Relaxed structures: K2MnPI

In K2MnPI, the spins of the Mn atoms were started parallel, alternating in sign from one plane of Mn to the next, or absent. Indices refer to the conventional cell of the ordered crystal (Ima2). The atoms, the lattice and the sizes of the moments relaxed in each state.

K2MnPI (Ima2), spins ferromagnetic, relaxed in PBE:
{"group": "Ima2", "cell": {"a": 6.696, "b": 7.611, "c": 13.534}, "sites": [["I", "4b", 0.25, 0.704, 0.3686], ["K", "4b", 0.25, 0.1906, 0.4047], ["K", "4b", 0.25, 0.6286, 0.6227], ["Mn", "4a", 0, 0, 0.7008], ["P", "4b", 0.25, 0.2026, 0.6532]]}

K2MnPI (started in Ima2), spins alternating (110) planes, relaxed in PBE:
{"group": "C2", "cell": {"a": 9.923, "b": 13.733, "c": 6.514, "beta": 131.02}, "sites": [["I", "4c", 0.2026, 0.1333, 0.4526], ["K", "4c", 0.1367, 0.8809, 0.3867], ["K", "4c", 0.1864, 0.5941, 0.9364], ["Mn", "2a", 0, 0.2909, 0], ["Mn", "2b", 0, 0.2908, 0.5], ["P", "4c", 0.195, 0.3509, 0.945]]}

K2MnPI (Ima2), no spin, relaxed in PBE:
{"group": "Ima2", "cell": {"a": 6.06, "b": 7.18, "c": 13.955}, "sites": [["I", "4b", 0.25, 0.6845, 0.3521], ["K", "4b", 0.25, 0.1787, 0.4106], ["K", "4b", 0.25, 0.6552, 0.6123], ["Mn", "4a", 0, 0, 0.7278], ["P", "4b", 0.25, 0.1536, 0.6472]]}
